Relaxed structures: SrPbZrTiO6

In SrPbZrTiO6, every Ti atom was replaced by Sn or Hf. Each began in the structure of SrPbZrTiO6, and the atoms and the lattice relaxed within its symmetry.

SrPbZrSnO6 (Pm), held on the lattice of SrPbZrTiO6, relaxed in PBE (VASP):
{"group": "Pm", "cell": {"a": 4.256, "b": 4.055, "c": 8.072, "beta": 90.04}, "sites": [["O", "1a", 0.5035, 0, 0.5013], ["O", "1a", 0.5137, 0, 0.9989], ["O", "1b", 0.4767, 0.5, 0.2522], ["O", "1b", 0.5118, 0.5, 0.7468], ["O", "1b", 0.9655, 0.5, 0.4866], ["O", "1b", 0.9696, 0.5, 0.0151], ["Pb", "1a", 0.8767, 0, 0.7454], ["Sn", "1b", 0.4456, 0.5, 0.4994], ["Sr", "1a", 0.9183, 0, 0.2522], ["Zr", "1b", 0.4382, 0.5, 0.0021]]}
